Relaxed structures: Ag4CuIn5

In Ag4CuIn5, every Ag atom was replaced by Ni, Pd or Au. Each began in the structure of Ag4CuIn5, and the atoms and the lattice relaxed within its symmetry.

Ag4CuIn5 (P3m1), unstable to distortion according to a learned potential, relaxed in PBEsol (VASP):
{"group": "P3m1", "cell": {"a": 3.158, "c": 22.713}, "sites": [["Ag", "1c", "2/3", "1/3", 0.243], ["Ag", "1c", "2/3", "1/3", 0.4444], ["Ag", "1c", "2/3", "1/3", 0.6462], ["Ag", "1c", "2/3", "1/3", 0.848], ["Cu", "1a", 0, 0, 0.1592], ["In", "1a", 0, 0, 0.343], ["In", "1a", 0, 0, 0.5453], ["In", "1a", 0, 0, 0.7475], ["In", "1a", 0, 0, 0.952], ["In", "1c", "2/3", "1/3", 0.0713]]}

Ni4CuIn5 (P3m1), unstable to distortion according to a learned potential, relaxed in PBEsol (VASP):
{"group": "P3m1", "cell": {"a": 3.09, "c": 19.951}, "sites": [["Cu", "1a", 0, 0, 0.175], ["In", "1a", 0, 0, 0.3517], ["In", "1a", 0, 0, 0.5456], ["In", "1a", 0, 0, 0.739], ["In", "1a", 0, 0, 0.9324], ["In", "1c", "2/3", "1/3", 0.072], ["Ni", "1c", "2/3", "1/3", 0.2566], ["Ni", "1c", "2/3", "1/3", 0.4488], ["Ni", "1c", "2/3", "1/3", 0.6424], ["Ni", "1c", "2/3", "1/3", 0.8366]]}

Pd4CuIn5 (P3m1), unstable to distortion according to a learned potential, relaxed in PBEsol (VASP):
{"group": "P3m1", "cell": {"a": 3.161, "c": 20.918}, "sites": [["Cu", "1a", 0, 0, 0.1653], ["In", "1a", 0, 0, 0.3476], ["In", "1a", 0, 0, 0.5456], ["In", "1a", 0, 0, 0.7434], ["In", "1a", 0, 0, 0.9419], ["In", "1c", "2/3", "1/3", 0.0705], ["Pd", "1c", "2/3", "1/3", 0.2514], ["Pd", "1c", "2/3", "1/3", 0.4468], ["Pd", "1c", "2/3", "1/3", 0.6446], ["Pd", "1c", "2/3", "1/3", 0.8428]]}

Au4CuIn5 (P3m1), relaxed in PBEsol (VASP):
{"group": "P3m1", "cell": {"a": 4.256, "c": 14.133}, "sites": [["Au", "1c", "2/3", "1/3", 0.2494], ["Au", "1c", "2/3", "1/3", 0.4481], ["Au", "1c", "2/3", "1/3", 0.6493], ["Au", "1c", "2/3", "1/3", 0.8534], ["Cu", "1a", 0, 0, 0.1474], ["In", "1a", 0, 0, 0.3372], ["In", "1a", 0, 0, 0.5457], ["In", "1a", 0, 0, 0.7516], ["In", "1a", 0, 0, 0.9548], ["In", "1c", "2/3", "1/3", 0.0632]]}

Pd4CuIn5 (P3m1), held on the lattice of Ag4CuIn5, relaxed in r2SCAN (VASP) (doubtful: a control may not isolate what it is meant to, or may not be quite as described):
{"group": "P3m1", "cell": {"a": 3.202, "c": 22.843}, "sites": [["Cu", "1a", 0, 0, 0.1904], ["In", "1a", 0, 0, 0.3583], ["In", "1a", 0, 0, 0.542], ["In", "1a", 0, 0, 0.7257], ["In", "1a", 0, 0, 0.9116], ["In", "1c", "2/3", "1/3", 0.1009], ["Pd", "1c", "2/3", "1/3", 0.2691], ["Pd", "1c", "2/3", "1/3", 0.4505], ["Pd", "1c", "2/3", "1/3", 0.634], ["Pd", "1c", "2/3", "1/3", 0.8175]]}

Pd4CuIn5 (P3m1), held on the lattice of Ag4CuIn5, relaxed in PBEsol (VASP) (doubtful: a control may not isolate what it is meant to, or may not be quite as described):
{"group": "P3m1", "cell": {"a": 3.159, "c": 22.705}, "sites": [["Cu", "1a", 0, 0, 0.1846], ["In", "1a", 0, 0, 0.3564], ["In", "1a", 0, 0, 0.543], ["In", "1a", 0, 0, 0.7297], ["In", "1a", 0, 0, 0.9189], ["In", "1c", "2/3", "1/3", 0.0921], ["Pd", "1c", "2/3", "1/3", 0.2656], ["Pd", "1c", "2/3", "1/3", 0.4501], ["Pd", "1c", "2/3", "1/3", 0.6365], ["Pd", "1c", "2/3", "1/3", 0.8232]]}
